Sn6GePb9 (R3m)

This crystal was modelled from Sn6GeSi9 (R3m; itself made from Si by substitution) by replacing Si by Pb.

The geometry is from PBE (VASP, 520 eV cutoff) under symmetry constraints. Single-point runs followed with r2SCAN+rVV10 (VASP). Values from the machine-learned potential PET-MAD-S 1.6 follow a separate relaxation.

Computing times, on virtual CPUs of a shared server
Method | k-points | One run
PBE (VASP) | 7×7×7 | 7.5 min on 16 CPUs
r2SCAN+rVV10 (VASP) | 7×7×7 | 68 min on 6 CPUs
PET-MAD-S 1.6 | n/a | under 1 s on 1 CPU
One run is the wall time to compute the 16-atom cell from scratch, at fixed geometry with those k-points, plus any analysis of its bands, orbitals and charges, which differs between methods.

The density of states is a broadened average over interpolated bands, and can be 20% or more from the value at the Fermi level itself.

Property | PBE | PET-MAD-S 1.6 | r2SCAN+rVV10
Formation energy (eV/atom) | 0.180 | 0.137 | n/a
Volume per atom (Å³) | 39.96 | 38.02 | n/a
Bulk modulus (GPa) | n/a | 36 | n/a
Density of states within 0.4 eV of E_F (states/eV per atom) | 0.28 | n/a | 0.24

It has no band gap in PBE, and the states at the Fermi level are mainly Pb p and Sn p.

At 0 K, PET-MAD-S 1.6 finds a vibration that is very soft or unstable. In PBE it is unstable against its elements.

data_Sn6GePb9
_symmetry_space_group_name_H-M 'R3m'
_symmetry_Int_Tables_number 160
_cell_length_a 4.823
_cell_length_b 4.823
_cell_length_c 95.222
_cell_angle_alpha 90
_cell_angle_beta 90
_cell_angle_gamma 120
loop_
_atom_site_label
_atom_site_fract_x
_atom_site_fract_y
_atom_site_fract_z
Pb1 0 0 0.6885
Pb2 0 0 0.4067
Pb3 0 0 0.7845
Pb4 0 0 0.4386
Pb5 0 0 0.1554
Pb6 0 0 0.1877
Pb7 0 0 0.279
Pb8 0 0 0.6565
Pb9 0 0 0.311
Ge1 0 0 0.8136
Sn1 0 0 0.0324
Sn2 0 0 0.0627
Sn3 0 0 0.5316
Sn4 0 0 0.9048
Sn5 0 0 0.562
Sn6 0 0 0.9351